Relaxed structures: MgB4

In MgB4, one Mg atom in 8 was replaced by P, Cr or Ru. All runs used one cell of 40 atoms, in which the atoms and the lattice relaxed.

P substituting for Mg in MgB4 (Pnma), 1 in 8, relaxed in r2SCAN:
40
Lattice="-5.4583 4.3744 -0.0083 5.4583 4.3744 0.0083 -0.0113 4.3744 -7.5062" pbc="T T T"
B 1.984 6.813 -7.016
B -3.474 8.498 -7.024
B 2.011 8.489 -6.992
B 2.011 11.195 -6.992
Mg -0.299 7.642 -6.477
B -2.431 9.842 -6.48
Mg -0.299 12.042 -6.477
B 1.19 5.468 -6.343
B 1.214 9.842 -6.314
B 3.005 9.842 -6.347
B -1.487 9.842 -5.063
B -1.543 5.468 -4.88
B 0.274 5.468 -4.834
Mg -3.056 7.639 -4.779
Mg 2.402 7.672 -4.771
B 0.335 9.842 -4.839
B -0.772 4.114 -4.183
B -0.772 6.822 -4.183
B 4.754 6.788 -4.186
B -0.704 8.522 -4.195
B 0.668 4.634 -3.253
P 3.287 5.468 -3.281
B -4.699 6.315 -3.27
B 0.668 6.302 -3.253
B 0.759 8.996 -3.261
Mg -2.454 5.468 -2.686
B -0.328 3.278 -2.632
B 1.496 3.282 -2.551
B -0.328 7.658 -2.632
B 1.496 7.654 -2.551
Mg 0.143 1.094 -1.069
B -3.042 3.263 -1.078
B -1.232 3.272 -1.135
B 2.417 3.298 -1.07
B -1.232 7.664 -1.135
Mg 0.411 5.468 -1.031
B -2.019 4.633 -0.506
B -2.019 6.303 -0.506
B -2.009 1.929 -0.43
B 3.449 4.632 -0.421

P substituting for Mg in MgB4 (Pnma), 1 in 8, relaxed in PBEsol:
40
Lattice="-5.4057 4.3741 -0.0105 5.4057 4.3741 0.0105 -0.0143 4.3741 -7.5128" pbc="T T T"
B 1.961 6.812 -7.021
B -3.445 8.498 -7.032
B 1.987 8.491 -6.999
B 1.987 11.193 -6.999
Mg -0.324 7.645 -6.487
B -2.407 9.842 -6.482
Mg -0.324 12.039 -6.487
B 2.984 9.842 -6.366
B 1.177 5.468 -6.339
B 1.197 9.842 -6.311
B -1.486 9.842 -5.049
B -1.524 5.468 -4.899
B 0.281 5.468 -4.834
Mg -3.052 7.624 -4.787
Mg 2.353 7.685 -4.777
B 0.328 9.842 -4.831
B -0.761 4.115 -4.194
B -0.761 6.821 -4.194
B 4.702 6.79 -4.19
B -0.703 8.519 -4.2
B 0.677 4.632 -3.261
B -4.658 6.313 -3.272
B 0.677 6.303 -3.261
B 0.748 8.996 -3.262
P 3.227 5.468 -3.241
Mg -2.398 5.468 -2.693
B -0.329 3.279 -2.646
B -0.329 7.656 -2.646
B 1.485 3.278 -2.545
B 1.485 7.657 -2.545
B -1.219 3.272 -1.151
B -1.219 7.663 -1.151
Mg 0.173 1.094 -1.06
B -3.018 3.266 -1.073
B 2.387 3.295 -1.062
Mg 0.421 5.468 -1.032
B -1.995 4.631 -0.502
B -1.995 6.304 -0.502
B -1.989 1.93 -0.441
B 3.416 4.631 -0.43

Cr substituting for Mg in MgB4 (Pnma), 1 in 8, spin-polarized, relaxed in r2SCAN:
40
Lattice="-5.4578 4.3772 0.001 5.4578 4.3772 -0.001 0.0015 4.3772 -7.417" pbc="T T T"
B 2.008 6.817 -6.945
B -3.45 8.503 -6.944
B 2.009 8.497 -6.939
B 2.009 11.201 -6.939
Mg -0.247 7.661 -6.393
Mg -0.247 12.037 -6.393
B 1.206 5.472 -6.288
B -2.434 9.849 -6.325
B 1.209 9.849 -6.277
B 3.017 9.849 -6.324
B -1.517 5.472 -4.847
B 0.295 5.472 -4.802
B -1.536 9.849 -4.835
B 0.297 9.849 -4.802
Mg 2.491 7.625 -4.726
Mg -2.967 7.696 -4.725
B -0.718 4.121 -4.181
B -0.718 6.822 -4.181
B 4.742 6.816 -4.177
B -0.716 8.505 -4.176
B -4.715 6.318 -3.253
B 0.743 9.002 -3.254
B 0.714 4.639 -3.224
B 0.714 6.304 -3.224
Mg -2.467 5.472 -2.681
Cr 2.967 5.472 -2.72
B -0.294 3.278 -2.617
B 1.522 3.281 -2.557
B -0.294 7.665 -2.617
B 1.522 7.662 -2.557
B -3.028 3.288 -1.085
B -1.212 3.277 -1.135
B 2.43 3.278 -1.086
B -1.212 7.666 -1.135
Mg 0.214 1.094 -1.046
Mg 0.281 5.472 -1.022
B -2.024 1.933 -0.482
B -2 4.631 -0.47
B 3.434 4.633 -0.483
B -2 6.312 -0.47

Cr substituting for Mg in MgB4 (Pnma), 1 in 8, spin-polarized, relaxed in PBEsol:
40
Lattice="-5.4043 4.3747 -0.0032 5.4043 4.3747 0.0032 -0.0042 4.3747 -7.4251" pbc="T T T"
B 1.98 6.813 -6.952
B -3.424 8.499 -6.955
B 1.98 8.493 -6.947
B 1.98 11.193 -6.947
Mg -0.282 7.659 -6.401
Mg -0.282 12.027 -6.401
B 1.189 5.468 -6.286
B -2.41 9.843 -6.34
B 1.19 9.843 -6.271
B 2.991 9.843 -6.343
B -1.504 5.468 -4.865
B 0.297 5.468 -4.801
B -1.535 9.843 -4.839
B 0.291 9.843 -4.793
Mg 2.433 7.629 -4.731
Mg -2.971 7.682 -4.734
B -0.716 4.12 -4.183
B -0.716 6.816 -4.183
B 4.68 6.807 -4.16
B -0.724 8.504 -4.163
B -4.665 6.316 -3.257
B 0.739 8.996 -3.254
B 0.718 4.637 -3.232
B 0.718 6.3 -3.232
Mg -2.413 5.468 -2.685
Cr 2.94 5.468 -2.737
B -0.295 3.281 -2.626
B 1.512 3.282 -2.55
B -0.295 7.656 -2.626
B 1.512 7.655 -2.55
B -3.003 3.287 -1.081
B -1.197 3.277 -1.148
B 2.401 3.276 -1.078
B -1.197 7.66 -1.148
Mg 0.234 1.094 -1.044
Mg 0.316 5.468 -1.021
B -2.006 1.93 -0.501
B -1.973 4.628 -0.47
B 3.398 4.632 -0.498
B -1.973 6.309 -0.47

Ru substituting for Mg in MgB4 (Pnma), 1 in 8, spin-polarized, relaxed in r2SCAN:
40
Lattice="-5.4459 4.3773 -0.0061 5.4459 4.3773 0.0061 -0.0081 4.3773 -7.4572" pbc="T T T"
B 2.008 6.818 -6.964
B -3.438 8.503 -6.97
B 2.01 8.499 -6.97
B 2.01 11.199 -6.97
Mg -0.269 7.657 -6.411
B -2.415 9.849 -6.401
Mg -0.269 12.041 -6.411
B 1.204 5.472 -6.311
B 1.215 9.849 -6.28
B 3.016 9.849 -6.345
B -1.496 9.849 -4.959
B -1.53 5.472 -4.857
B 0.281 5.472 -4.816
Mg -2.986 7.575 -4.754
B 0.322 9.849 -4.798
Mg 2.46 7.746 -4.748
B -0.727 4.119 -4.184
B -0.727 6.824 -4.184
B 4.7 6.798 -4.119
B -0.746 8.522 -4.125
Ru 2.805 5.472 -3.282
B -4.678 6.326 -3.251
B 0.658 4.656 -3.197
B 0.658 6.288 -3.197
B 0.768 8.995 -3.245
Mg -2.421 5.472 -2.659
B -0.298 3.268 -2.609
B -0.298 7.676 -2.609
B 1.541 3.309 -2.542
B 1.541 7.634 -2.542
Mg 0.16 1.094 -1.072
B -3.018 3.289 -1.075
B -1.204 3.28 -1.133
B 2.428 3.277 -1.069
B -1.204 7.663 -1.133
Mg 0.333 5.472 -1.006
B -2.017 1.928 -0.501
B -1.984 4.633 -0.474
B 3.429 4.638 -0.495
B -1.984 6.31 -0.474

Ru substituting for Mg in MgB4 (Pnma), 1 in 8, spin-polarized, relaxed in PBEsol:
40
Lattice="-5.4052 4.3755 -0.0097 5.4052 4.3755 0.0097 -0.0129 4.3755 -7.4459" pbc="T T T"
B 1.985 6.814 -6.954
B -3.42 8.5 -6.964
B 1.984 8.497 -6.964
B 1.984 11.193 -6.964
Mg -0.294 7.658 -6.401
B -2.407 9.845 -6.388
B 2.993 9.845 -6.351
Mg -0.294 12.031 -6.401
B 1.185 5.469 -6.301
B 1.196 9.845 -6.267
B -1.522 5.469 -4.865
B -1.505 9.845 -4.932
B 0.283 5.469 -4.808
Mg -2.985 7.592 -4.751
B 0.313 9.845 -4.782
Mg 2.42 7.722 -4.741
B -0.726 4.117 -4.178
B -0.726 6.822 -4.178
B 4.654 6.789 -4.096
B -0.751 8.525 -4.106
B -4.637 6.325 -3.254
B 0.662 4.653 -3.201
Ru 2.786 5.469 -3.208
B 0.662 6.286 -3.201
B 0.768 8.989 -3.245
Mg -2.378 5.469 -2.66
B -0.294 3.271 -2.611
B -0.294 7.668 -2.611
B 1.536 3.308 -2.535
B 1.536 7.63 -2.535
Mg 0.181 1.094 -1.071
B -2.997 3.296 -1.071
B -1.191 3.282 -1.14
B 2.408 3.267 -1.062
B -1.191 7.656 -1.14
Mg 0.351 5.469 -1.009
B -1.96 4.63 -0.466
B 3.396 4.635 -0.515
B -1.96 6.309 -0.466
B 3.396 6.304 -0.515
